Relaxed structures: ScIn3GaN5

In ScIn3GaN5, every Sc atom was replaced by Y or Lu. Each began in the structure of ScIn3GaN5, and the atoms and the lattice relaxed within its symmetry.

ScIn3GaN5 (R3m), relaxed in SOGGA (VASP):
{"group": "R3m", "cell": {"a": 3.434, "c": 42.037}, "sites": [["Ga", "3a", 0, 0, 0.799], ["In", "3a", 0, 0, 0.1973], ["In", "3a", 0, 0, 0.4015], ["In", "3a", 0, 0, 0.6001], ["N", "3a", 0, 0, 0.1456], ["N", "3a", 0, 0, 0.3503], ["N", "3a", 0, 0, 0.5491], ["N", "3a", 0, 0, 0.7533], ["N", "3a", 0, 0, 0.9522], ["Sc", "3a", 0, 0, 0.0015]]}

ScIn3GaN5 (R3m), relaxed in BLYP (SIESTA):
{"group": "R3m", "cell": {"a": 3.543, "c": 43.3}, "sites": [["Ga", "3a", 0, 0, 0.7987], ["In", "3a", 0, 0, 0.1976], ["In", "3a", 0, 0, 0.4011], ["In", "3a", 0, 0, 0.6005], ["N", "3a", 0, 0, 0.1459], ["N", "3a", 0, 0, 0.3496], ["N", "3a", 0, 0, 0.5494], ["N", "3a", 0, 0, 0.7529], ["N", "3a", 0, 0, 0.9527], ["Sc", "3a", 0, 0, 0.0015]]}

YIn3GaN5 (R3m), relaxed in HSE06 (our DFT code):
{"group": "R3m", "cell": {"a": 3.496, "c": 42.955}, "sites": [["Ga", "3a", 0, 0, 0.2003], ["In", "3a", 0, 0, 0.4028], ["In", "3a", 0, 0, 0.5956], ["In", "3a", 0, 0, 0.8034], ["N", "3a", 0, 0, 0.0515], ["N", "3a", 0, 0, 0.2452], ["N", "3a", 0, 0, 0.4529], ["N", "3a", 0, 0, 0.6457], ["N", "3a", 0, 0, 0.854], ["Y", "3a", 0, 0, 0.9985]]}

YIn3GaN5 (R3m), relaxed in SOGGA (VASP):
{"group": "R3m", "cell": {"a": 3.485, "c": 42.838}, "sites": [["Ga", "3a", 0, 0, 0.7997], ["In", "3a", 0, 0, 0.1965], ["In", "3a", 0, 0, 0.4043], ["In", "3a", 0, 0, 0.5973], ["N", "3a", 0, 0, 0.1458], ["N", "3a", 0, 0, 0.3542], ["N", "3a", 0, 0, 0.5472], ["N", "3a", 0, 0, 0.7549], ["N", "3a", 0, 0, 0.9487], ["Y", "3a", 0, 0, 0.0014]]}

YIn3GaN5 (R3m), relaxed in r2SCAN+rVV10 (our DFT code):
{"group": "R3m", "cell": {"a": 3.494, "c": 42.972}, "sites": [["Ga", "3a", 0, 0, 0.7997], ["In", "3a", 0, 0, 0.1965], ["In", "3a", 0, 0, 0.4045], ["In", "3a", 0, 0, 0.5971], ["N", "3a", 0, 0, 0.1458], ["N", "3a", 0, 0, 0.3545], ["N", "3a", 0, 0, 0.547], ["N", "3a", 0, 0, 0.7549], ["N", "3a", 0, 0, 0.9485], ["Y", "3a", 0, 0, 0.0014]]}

LuIn3GaN5 (R3m), relaxed in HSE06 (our DFT code):
{"group": "R3m", "cell": {"a": 3.48, "c": 42.683}, "sites": [["Ga", "3a", 0, 0, 0.2006], ["In", "3a", 0, 0, 0.4019], ["In", "3a", 0, 0, 0.5964], ["In", "3a", 0, 0, 0.8031], ["Lu", "3a", 0, 0, 0.9986], ["N", "3a", 0, 0, 0.0504], ["N", "3a", 0, 0, 0.2457], ["N", "3a", 0, 0, 0.4523], ["N", "3a", 0, 0, 0.6469], ["N", "3a", 0, 0, 0.8541]]}

LuIn3GaN5 (R3m), relaxed in SOGGA (VASP):
{"group": "R3m", "cell": {"a": 3.467, "c": 42.52}, "sites": [["Ga", "3a", 0, 0, 0.2005], ["In", "3a", 0, 0, 0.4016], ["In", "3a", 0, 0, 0.5967], ["In", "3a", 0, 0, 0.8032], ["Lu", "3a", 0, 0, 0.9986], ["N", "3a", 0, 0, 0.05], ["N", "3a", 0, 0, 0.2457], ["N", "3a", 0, 0, 0.4521], ["N", "3a", 0, 0, 0.6472], ["N", "3a", 0, 0, 0.8543]]}

LuIn3GaN5 (R3m), relaxed in BLYP (SIESTA):
{"group": "R3m", "cell": {"a": 3.582, "c": 43.795}, "sites": [["Ga", "3a", 0, 0, 0.2009], ["In", "3a", 0, 0, 0.4011], ["In", "3a", 0, 0, 0.5972], ["In", "3a", 0, 0, 0.8028], ["Lu", "3a", 0, 0, 0.9985], ["N", "3a", 0, 0, 0.0494], ["N", "3a", 0, 0, 0.2462], ["N", "3a", 0, 0, 0.4518], ["N", "3a", 0, 0, 0.6481], ["N", "3a", 0, 0, 0.854]]}

YIn3GaN5 (R3m), held on the lattice of ScIn3GaN5, relaxed in HSE06 (our DFT code):
{"group": "R3m", "cell": {"a": 3.443, "c": 42.144}, "sites": [["Ga", "3a", 0, 0, 0.7999], ["In", "3a", 0, 0, 0.1966], ["In", "3a", 0, 0, 0.4045], ["In", "3a", 0, 0, 0.5972], ["N", "3a", 0, 0, 0.1458], ["N", "3a", 0, 0, 0.3544], ["N", "3a", 0, 0, 0.547], ["N", "3a", 0, 0, 0.7548], ["N", "3a", 0, 0, 0.9484], ["Y", "3a", 0, 0, 0.0014]]}

YIn3GaN5 (R3m), held on the lattice of ScIn3GaN5, relaxed in SOGGA (VASP):
{"group": "R3m", "cell": {"a": 3.434, "c": 42.037}, "sites": [["Ga", "3a", 0, 0, 0.2], ["In", "3a", 0, 0, 0.4027], ["In", "3a", 0, 0, 0.5956], ["In", "3a", 0, 0, 0.8035], ["N", "3a", 0, 0, 0.0514], ["N", "3a", 0, 0, 0.2451], ["N", "3a", 0, 0, 0.4529], ["N", "3a", 0, 0, 0.6457], ["N", "3a", 0, 0, 0.8544], ["Y", "3a", 0, 0, 0.9987]]}

YIn3GaN5 (R3m), held on the lattice of ScIn3GaN5, relaxed in r2SCAN+rVV10 (our DFT code):
{"group": "R3m", "cell": {"a": 3.441, "c": 42.149}, "sites": [["Ga", "3a", 0, 0, 0.2], ["In", "3a", 0, 0, 0.4029], ["In", "3a", 0, 0, 0.5954], ["In", "3a", 0, 0, 0.8036], ["N", "3a", 0, 0, 0.0516], ["N", "3a", 0, 0, 0.245], ["N", "3a", 0, 0, 0.453], ["N", "3a", 0, 0, 0.6454], ["N", "3a", 0, 0, 0.8544], ["Y", "3a", 0, 0, 0.9987]]}
